Relaxed structures: InGa3P4

The amount of S in InGa3P4 was varied, by putting it in place of one P atom (site 1 of 4) in cells of 32 and 8 atoms. In each cell the atoms and the lattice relaxed.

InGa3P4 (R3m), relaxed in PBEsol (VASP):
{"group": "R3m", "cell": {"a": 3.918, "c": 38.558}, "sites": [["Ga", "3a", 0, 0, 0.0026], ["Ga", "3a", 0, 0, 0.4974], ["Ga", "3a", 0, 0, 0.75], ["In", "3a", 0, 0, 0.2506], ["P", "3a", 0, 0, 0.0638], ["P", "3a", 0, 0, 0.3164], ["P", "3a", 0, 0, 0.5581], ["P", "3a", 0, 0, 0.8112]]}

InGa3P4 (R3m), relaxed in PBE (CP2K):
{"group": "R3m", "cell": {"a": 3.982, "c": 39.192}, "sites": [["Ga", "3a", 0, 0, 0.0025], ["Ga", "3a", 0, 0, 0.4975], ["Ga", "3a", 0, 0, 0.7504], ["In", "3a", 0, 0, 0.2503], ["P", "3a", 0, 0, 0.0638], ["P", "3a", 0, 0, 0.3161], ["P", "3a", 0, 0, 0.5581], ["P", "3a", 0, 0, 0.8113]]}

S substituting for P (site 1 of 4) in InGa3P4 (R3m), 6.25% S, relaxed in PBEsol (VASP):
{"group": "R3m", "cell": {"a": 7.87, "c": 38.431}, "sites": [["Ga", "3a", 0, 0, 0.25], ["Ga", "3a", 0, 0, 0.5028], ["Ga", "3a", 0, 0, 0.9987], ["Ga", "9b", 0.0134, 0.5067, 0.2495], ["Ga", "9b", 0.167, 0.334, 0.8362], ["Ga", "9b", 0.1672, 0.3344, 0.331], ["In", "3a", 0, 0, 0.7498], ["In", "9b", 0.0004, 0.5002, 0.7494], ["P", "3a", 0, 0, 0.1888], ["P", "3a", 0, 0, 0.4415], ["P", "3a", 0, 0, 0.6838], ["P", "9b", 0.0007, 0.5004, 0.9364], ["P", "9b", 0.1668, 0.3337, 0.522], ["P", "9b", 0.1669, 0.3337, 0.0165], ["P", "9b", 0.1669, 0.3338, 0.7752], ["S", "3a", 0, 0, 0.936]]}

S substituting for P (site 1 of 4) in InGa3P4 (R3m), 6.25% S, relaxed in PBE (CP2K):
{"group": "R3m", "cell": {"a": 8.013, "c": 39.137}, "sites": [["Ga", "3a", 0, 0, 0.0025], ["Ga", "3a", 0, 0, 0.4993], ["Ga", "3a", 0, 0, 0.7495], ["Ga", "9b", 0.0115, 0.5057, 0.7493], ["Ga", "9b", 0.1671, 0.3343, 0.336], ["Ga", "9b", 0.1682, 0.3363, 0.831], ["In", "3a", 0, 0, 0.2503], ["In", "9b", 0.1667, 0.3334, 0.5829], ["P", "3a", 0, 0, 0.1842], ["P", "3a", 0, 0, 0.6885], ["P", "3a", 0, 0, 0.9414], ["P", "9b", 0.0005, 0.5002, 0.4364], ["P", "9b", 0.1668, 0.3336, 0.0219], ["P", "9b", 0.1671, 0.3342, 0.5167], ["P", "9b", 0.1671, 0.3342, 0.2751], ["S", "3a", 0, 0, 0.4364]]}

S substituting for P (site 1 of 4) in InGa3P4 (R3m), 25% S, relaxed in PBEsol (VASP):
8
Lattice="-4.0286 0 0 2.0143 -3.4888 0 2.0143 1.1629 12.41" pbc="T T T"
P 0 -2.326 0.522
In 0 -2.326 3.083
P -2.014 -1.163 3.998
Ga 2.014 -1.163 6.362
P 0 0 7.041
Ga 0 0 9.405
S 0 -2.326 9.983
Ga 0 -2.326 12.347

S substituting for P (site 1 of 4) in InGa3P4 (R3m), 25% S, relaxed in PBE (CP2K):
8
Lattice="-4.0927 0 0 2.0464 -3.5444 0 2.0464 1.1815 12.7666" pbc="T T T"
P 0 -2.363 0.571
In 0 -2.363 3.173
P -2.046 -1.181 4.094
Ga 2.046 -1.181 6.494
P 0 0 7.231
Ga 0 0 9.659
S 0 -2.363 10.309
Ga 0 -2.363 12.727
